DyFe2O6 (P-31m)

This crystal was built from YMn2O6 (P-31m) by replacing Y by Dy, then replacing Mn by Fe.

PBEsol: plane-wave DFT (our DFT code), gave the structure
HSE06: hybrid DFT (our DFT code), at the PBEsol geometry

Computing times, on virtual CPUs of a shared AMD EPYC server
Method | k-points | One run
PBEsol (our DFT code) | 8×8×7 | 1.7 min on 1 CPU
r2SCAN (VASP) | 8×8×7 | not given
TASK (VASP) | 8×8×7 | not given
HISS (our DFT code) | 4×4×4 | 2 min on 2 CPUs
HSE06 (our DFT code) | 8×8×7 | 3.4 min on 12 CPUs
One run is the wall time to compute the 9-atom cell from scratch, at fixed geometry with those k-points, plus any analysis of its bands, orbitals and charges, which differs between methods.

PBEsol: Without U the 4f levels lie too near the Fermi level. HSE06: An open 4f shell can settle in one of several states, which need not be the lowest. HSE06 tends to make a metal's bands too wide and its moments too large, so a GGA is often nearer to measurement. The density of states is a broadened average over interpolated bands, and can be 20% or more from the value at the Fermi level itself. Bulk DyFe2O6 was computed with one antiparallel order, which can lower its symmetry. At its relaxed geometry under PBEsol, the parallel order ends about 15 meV per magnetic atom higher, and no other order was tried.

Method | Formation energy (eV/atom) | Spin moment per atom (μB) | Volume per atom (Å³) | Density of states at E_F (states/eV per atom)
PBEsol | −1.918 | 0.05 | 10.74 | 1.09
HSE06 | n/a | 0.00 | n/a | 0.17

It has no band gap in PBEsol, and the states at the Fermi level are mainly Dy f and Fe d. It has none in HSE06 either. In VASP, PBEsol gives a density of states at E_F of 1.37 states/eV per atom. The machine-learned potential CHGNet 0.3.0 disagrees on the volume per atom, giving 11.89 Å³. TASK in the program VASP disagrees on the spin moment per atom, giving 0.22 μB. PBEsol+DMFT in the program w2dynamics has no result, as its self-consistent loop didn't settle.

At 0 K, the machine-learned potential CHGNet 0.3.0 finds it unstable, with imaginary vibration in a supercell of 72 atoms (down to 38i cm⁻¹).

The crystal is trigonal (P-31m). Its primitive cell in POSCAR format:
DyFe2O6
1.0
4.8339 0 0
-2.417 4.1863 0
0 0 4.7787
O Fe Dy
6 2 1
Direct
0.3669 0 0.2879
0.6331 0 0.7121
0 0.3669 0.2879
0 0.6331 0.7121
0.6331 0.6331 0.2879
0.3669 0.3669 0.7121
0.3333 0.6667 0.5
0.6667 0.3333 0.5
0 0 0